Relaxed structures: CsPbBr3

In CsPbBr3, a fraction x of the Br atoms was replaced by Cl. Every composition used one cell of 10 atoms with 6 of these sites, and the atoms and the lattice relaxed.

CsPbBr2Cl (P4/mmm), relaxed in PBEsol (GPAW):
{"group": "P4/mmm", "cell": {"a": 5.879, "c": 5.592}, "sites": [["Br", "2f", 0, 0.5, 0], ["Cl", "1b", 0, 0, 0.5], ["Cs", "1d", 0.5, 0.5, 0.5], ["Pb", "1a", 0, 0, 0]]}
